AuCu4Al5 (C2/m)

AuCu4Al5 was modelled from AgCu4Al5 (C2/m; itself made from AlCu by substitution) by replacing Ag by Au.

How was it computed?
VASP relaxed the cell in PBE, with PBE PAW potentials (Al, Cu, Au), a 500 eV cutoff, Gaussian smearing of 0.1 eV. A copy was also relaxed with the machine-learned potential PET-OMat-S.

Computing times, on virtual CPUs of a shared server
Method | k-points | One run
PBE (VASP) | 7×7×7 | not given
r2SCAN (GPAW) | 7×7×7 | 4.6 min on 8 CPUs
PET-OMat-S | n/a | under 1 s on 1 CPU
One run is the wall time to compute the 10-atom cell from scratch, at fixed geometry with those k-points, plus any analysis of its bands, orbitals and charges, which differs between methods.

The density of states is a broadened average over interpolated bands, and can be 20% or more from the value at the Fermi level itself.

Where are the atoms?
data_AuCu4Al5
_symmetry_space_group_name_H-M 'C2/m'
_symmetry_Int_Tables_number 12
_cell_length_a 12.317
_cell_length_b 4.118
_cell_length_c 7.084
_cell_angle_alpha 90
_cell_angle_beta 124.19
_cell_angle_gamma 90
loop_
_atom_site_label
_atom_site_fract_x
_atom_site_fract_y
_atom_site_fract_z
Al1 0 0.5 0.5
Al2 0.1585 0 0.4636
Al3 0.6359 0 0.004
Cu1 0.2645 0 0.2526
Cu2 0.1048 0 0.7538
Au1 0 0 0

What does the calculation predict?
Formation energy (eV/atom): PBE gives −0.254, PET-OMat-S gives −0.250
Volume per atom (Å³): PBE gives 14.86, PET-OMat-S gives 14.74
Bulk modulus (GPa): PET-OMat-S gives 110
Density of states at E_F (states/eV per atom): PBE gives 0.22

It has no band gap in PBE. The force field EAM has no result, as it relaxes the parent to another structure.

What is known of its stability?
At 0 K, PET-OMat-S finds no imaginary vibration in a supercell of 80 atoms.